Relaxed structures: Ti3AlC2

In Ti3AlC2, every Ti atom was replaced by Zr, Nb or Ta. Each began in the structure of Ti3AlC2, and the atoms and the lattice relaxed within its symmetry.

Nb3AlC2 (P63/mmc), relaxed in r2SCAN (VASP):
{"group": "P6_3/mmc", "cell": {"a": 3.115, "c": 19.178}, "sites": [["Al", "2b", 0, 0, 0.25], ["C", "4f", "1/3", "2/3", 0.069], ["Nb", "2a", 0, 0, 0], ["Nb", "4f", "1/3", "2/3", 0.6334]]}

Zr3AlC2 (P63/mmc), held on the lattice of Ti3AlC2, relaxed in r2SCAN (VASP):
{"group": "P6_3/mmc", "cell": {"a": 3.072, "c": 18.631}, "sites": [["Al", "2b", 0, 0, 0.25], ["C", "4f", "1/3", "2/3", 0.0729], ["Zr", "2a", 0, 0, 0], ["Zr", "4f", "1/3", "2/3", 0.6374]]}

Zr3AlC2 (P63/mmc), held on the lattice of Ti3AlC2, relaxed in PBE (VASP):
{"group": "P6_3/mmc", "cell": {"a": 3.079, "c": 18.66}, "sites": [["Al", "2b", 0, 0, 0.25], ["C", "4f", "1/3", "2/3", 0.0728], ["Zr", "2a", 0, 0, 0], ["Zr", "4f", "1/3", "2/3", 0.6373]]}
